Relaxed structures: CuAl2O4

In CuAl2O4, one Cu atom in 4 was replaced by Mn, Zn or Sn. All runs used one cell of 28 atoms, in which the atoms and the lattice relaxed.

Mn substituting for Cu in CuAl2O4 (I41/amd), 1 in 4, spin-polarized, relaxed in PBEsol:
{"group": "P-4m2", "cell": {"a": 5.73, "c": 8.079}, "sites": [["Al", "4j", 0, 0.2462, 0.3743], ["Al", "4k", 0.2491, 0.5, 0.1227], ["Cu", "1a", 0, 0, 0], ["Cu", "2g", 0, 0.5, 0.7529], ["Mn", "1c", 0.5, 0.5, 0.5], ["O", "4j", 0, 0.2222, 0.6102], ["O", "4j", 0, 0.2807, 0.1415], ["O", "4k", 0.2231, 0.5, 0.3645], ["O", "4k", 0.281, 0.5, 0.8879]]}

Zn substituting for Cu in CuAl2O4 (I41/amd), 1 in 4, spin-polarized, relaxed in PBEsol:
{"group": "P-4m2", "cell": {"a": 5.717, "c": 8.078}, "sites": [["Al", "4j", 0, 0.2505, 0.3747], ["Al", "4k", 0.2494, 0.5, 0.1253], ["Cu", "1a", 0, 0, 0], ["Cu", "2g", 0, 0.5, 0.7524], ["O", "4j", 0, 0.2222, 0.6111], ["O", "4j", 0, 0.2789, 0.1388], ["O", "4k", 0.2222, 0.5, 0.3612], ["O", "4k", 0.279, 0.5, 0.8888], ["Zn", "1c", 0.5, 0.5, 0.5]]}

Sn substituting for Cu in CuAl2O4 (I41/amd), 1 in 4, spin-polarized, relaxed in PBEsol:
{"group": "P-4m2", "cell": {"a": 5.776, "c": 8.159}, "sites": [["Al", "4j", 0, 0.2371, 0.3713], ["Al", "4k", 0.2476, 0.5, 0.1156], ["Cu", "1a", 0, 0, 0], ["Cu", "2g", 0, 0.5, 0.7522], ["O", "4j", 0, 0.2223, 0.6068], ["O", "4j", 0, 0.2835, 0.1443], ["O", "4k", 0.219, 0.5, 0.3631], ["O", "4k", 0.2844, 0.5, 0.887], ["Sn", "1c", 0.5, 0.5, 0.5]]}
